K6AgAuO2 (P-6m2)

This crystal was modelled from Cs3AuO (P63/mmc) by replacing 50% of the Au by Ag in an ordered pattern, then replacing Cs by K.

Method
We optimised the atoms and lattice with plane-wave HSE06 in our DFT code, keeping the symmetry. For comparison we relaxed it with r2SCAN (our DFT code) and the machine-learned potential SevenNet-0.

Computing times, on virtual CPUs of a shared AMD EPYC server
Method | k-points | One run
HSE06 (our DFT code) | 4×4×4 | 92 s on 4 CPUs
r2SCAN (our DFT code) | 4×4×4 | 59 s on 1 CPU
LAK (VASP) | 4×4×4 | not given
mTASK (VASP) | 4×4×4 | not given
r2SCAN50 (our DFT code) | 3×3×3 | 2.3 min on 2 CPUs
SevenNet-0 | n/a | under 1 s on 1 CPU
One run is the wall time to compute the 10-atom cell from scratch, at fixed geometry with those k-points, plus any analysis of its bands, orbitals and charges, which differs between methods. Semilocal runs correct the energies, forces and stresses of r2SCAN50 (our DFT code) for a coarse k-mesh, and a single run's time leaves them out.

Structure
data_K6AgAuO2
_symmetry_space_group_name_H-M 'P-6m2'
_symmetry_Int_Tables_number 187
_cell_length_a 7.601
_cell_length_b 7.601
_cell_length_c 6.83
_cell_angle_alpha 90
_cell_angle_beta 90
_cell_angle_gamma 120
loop_
_atom_site_label
_atom_site_fract_x
_atom_site_fract_y
_atom_site_fract_z
O1 0 0 0.2507
K1 0.2884 0.1442 0.5
K2 0.1438 0.2877 0
Ag1 0.3333 0.6667 0.5
Au1 0.6667 0.3333 0

Properties
Property | HSE06 | r2SCAN | SevenNet-0
Band gap (eV) | 1.77 | 1.01 | n/a
Formation energy (eV/atom) | −0.590 | −0.695 | −0.682
Volume per atom (Å³) | 34.17 | 31.33 | 33.20
Harmonic-mean electron mass (m_e) | n/a | 0.728 | n/a
Highest TO phonon at Γ (cm⁻¹) | 390 | 394 | 343

In HSE06 the gap is indirect. mTASK in the program VASP disagrees on the harmonic-mean electron mass, giving 2.816 m_e. r2SCAN50 typically makes a semiconductor's gap 2.2 eV too wide. The hybrid r2SCAN50 in our DFT code disagrees on the band gap, giving 4.09 eV.

Stability
At 0 K, HSE06 finds a vibration that is very soft or unstable, though local-orbital AM05 in the program SIESTA finds no imaginary vibration at the zone centre.